Relaxed structures: Ba2SrMg

In Ba2SrMg, one Mg atom in 8 was replaced by Ca, In or Pb. All runs used one cell of 32 atoms, in which the atoms and the lattice relaxed.

Ca substituting for Mg in Ba2SrMg (P4/mmm), 1 in 8, relaxed in r2SCAN:
{"group": "I4/mmm", "cell": {"a": 12.521, "c": 21.478}, "sites": [["Ba", "16n", 0, 0.248, 0.4028], ["Ba", "16n", 0, 0.2602, 0.1028], ["Ca", "2a", 0, 0, 0], ["Mg", "2b", 0, 0, 0.5], ["Mg", "4c", 0, 0.5, 0], ["Mg", "8h", 0.242, 0.242, 0], ["Sr", "4d", 0, 0.5, 0.25], ["Sr", "4e", 0, 0, 0.247], ["Sr", "8f", 0.25, 0.25, 0.25]]}

Ca substituting for Mg in Ba2SrMg (P4/mmm), 1 in 8, relaxed in PBEsol:
{"group": "I4/mmm", "cell": {"a": 12.209, "c": 20.664}, "sites": [["Ba", "16n", 0, 0.2486, 0.4007], ["Ba", "16n", 0, 0.2589, 0.1046], ["Ca", "2a", 0, 0, 0], ["Mg", "2b", 0, 0, 0.5], ["Mg", "4c", 0, 0.5, 0], ["Mg", "8h", 0.2423, 0.2423, 0], ["Sr", "4d", 0, 0.5, 0.25], ["Sr", "4e", 0, 0, 0.2472], ["Sr", "8f", 0.25, 0.25, 0.25]]}

In substituting for Mg in Ba2SrMg (P4/mmm), 1 in 8, relaxed in r2SCAN:
{"group": "I4/mmm", "cell": {"a": 12.401, "c": 21.573}, "sites": [["Ba", "16n", 0, 0.2446, 0.0957], ["Ba", "16n", 0, 0.2507, 0.4014], ["In", "2a", 0, 0, 0], ["Mg", "2b", 0, 0, 0.5], ["Mg", "4c", 0, 0.5, 0], ["Mg", "8h", 0.2461, 0.2461, 0.5], ["Sr", "4d", 0, 0.5, 0.25], ["Sr", "4e", 0, 0, 0.2508], ["Sr", "8f", 0.25, 0.25, 0.25]]}

In substituting for Mg in Ba2SrMg (P4/mmm), 1 in 8, relaxed in PBEsol:
{"group": "I4/mmm", "cell": {"a": 12.162, "c": 20.533}, "sites": [["Ba", "16n", 0, 0.2448, 0.0977], ["Ba", "16n", 0, 0.2501, 0.3997], ["In", "2a", 0, 0, 0], ["Mg", "2b", 0, 0, 0.5], ["Mg", "4c", 0, 0.5, 0], ["Mg", "8h", 0.2465, 0.2465, 0.5], ["Sr", "4d", 0, 0.5, 0.25], ["Sr", "4e", 0, 0, 0.2508], ["Sr", "8f", 0.25, 0.25, 0.25]]}

Pb substituting for Mg in Ba2SrMg (P4/mmm), 1 in 8, relaxed in r2SCAN:
{"group": "I4/mmm", "cell": {"a": 12.386, "c": 21.685}, "sites": [["Ba", "16n", 0, 0.2443, 0.0951], ["Ba", "16n", 0, 0.2509, 0.4014], ["Mg", "2b", 0, 0, 0.5], ["Mg", "4c", 0, 0.5, 0], ["Mg", "8h", 0.2435, 0.2435, 0.5], ["Pb", "2a", 0, 0, 0], ["Sr", "4d", 0, 0.5, 0.25], ["Sr", "4e", 0, 0, 0.2515], ["Sr", "8f", 0.25, 0.25, 0.25]]}

Pb substituting for Mg in Ba2SrMg (P4/mmm), 1 in 8, relaxed in PBEsol:
{"group": "I4/mmm", "cell": {"a": 12.112, "c": 20.774}, "sites": [["Ba", "16n", 0, 0.2451, 0.0976], ["Ba", "16n", 0, 0.25, 0.3993], ["Mg", "2b", 0, 0, 0.5], ["Mg", "4c", 0, 0.5, 0], ["Mg", "8h", 0.2446, 0.2446, 0.5], ["Pb", "2a", 0, 0, 0], ["Sr", "4d", 0, 0.5, 0.25], ["Sr", "4e", 0, 0, 0.251], ["Sr", "8f", 0.25, 0.25, 0.25]]}
